Relaxed structures: Ti6VSiC4

In Ti6VSiC4, every Ti atom was replaced by Hf or Ta. Each began in the structure of Ti6VSiC4, and the atoms and the lattice relaxed within its symmetry.

Ti6VSiC4 (P-6m2), spin-polarized, relaxed in r2SCAN (VASP):
{"group": "P-6m2", "cell": {"a": 3.047, "c": 18.378}, "sites": [["C", "2h", "1/3", "2/3", 0.1717], ["C", "2i", "2/3", "1/3", 0.312], ["Si", "1a", 0, 0, 0], ["Ti", "2g", 0, 0, 0.2417], ["Ti", "2h", "1/3", "2/3", 0.3733], ["Ti", "2i", "2/3", "1/3", 0.1109], ["V", "1b", 0, 0, 0.5]]}

Hf6VSiC4 (P-6m2), spin-polarized, unstable to distortion according to a learned potential, relaxed in PBEsol (GPAW):
{"group": "P-6m2", "cell": {"a": 3.239, "c": 19.124}, "sites": [["C", "2h", "1/3", "2/3", 0.172], ["C", "2i", "2/3", "1/3", 0.3153], ["Hf", "2g", 0, 0, 0.2445], ["Hf", "2h", "1/3", "2/3", 0.3811], ["Hf", "2i", "2/3", "1/3", 0.109], ["Si", "1a", 0, 0, 0], ["V", "1b", 0, 0, 0.5]]}

Ta6VSiC4 (P-6m2), spin-polarized, relaxed in PBEsol (GPAW):
{"group": "P-6m2", "cell": {"a": 3.1, "c": 18.518}, "sites": [["C", "2h", "1/3", "2/3", 0.1739], ["C", "2i", "2/3", "1/3", 0.3153], ["Si", "1a", 0, 0, 0], ["Ta", "2g", 0, 0, 0.2441], ["Ta", "2h", "1/3", "2/3", 0.383], ["Ta", "2i", "2/3", "1/3", 0.1076], ["V", "1b", 0, 0, 0.5]]}

Hf6VSiC4 (P-6m2), held on the lattice of Ti6VSiC4, spin-polarized, relaxed in PBEsol (GPAW):
{"group": "P-6m2", "cell": {"a": 3.014, "c": 18.161}, "sites": [["C", "2h", "1/3", "2/3", 0.1747], ["C", "2i", "2/3", "1/3", 0.3215], ["Hf", "2g", 0, 0, 0.2481], ["Hf", "2h", "1/3", "2/3", 0.3905], ["Hf", "2i", "2/3", "1/3", 0.1073], ["Si", "1a", 0, 0, 0], ["V", "1b", 0, 0, 0.5]]}
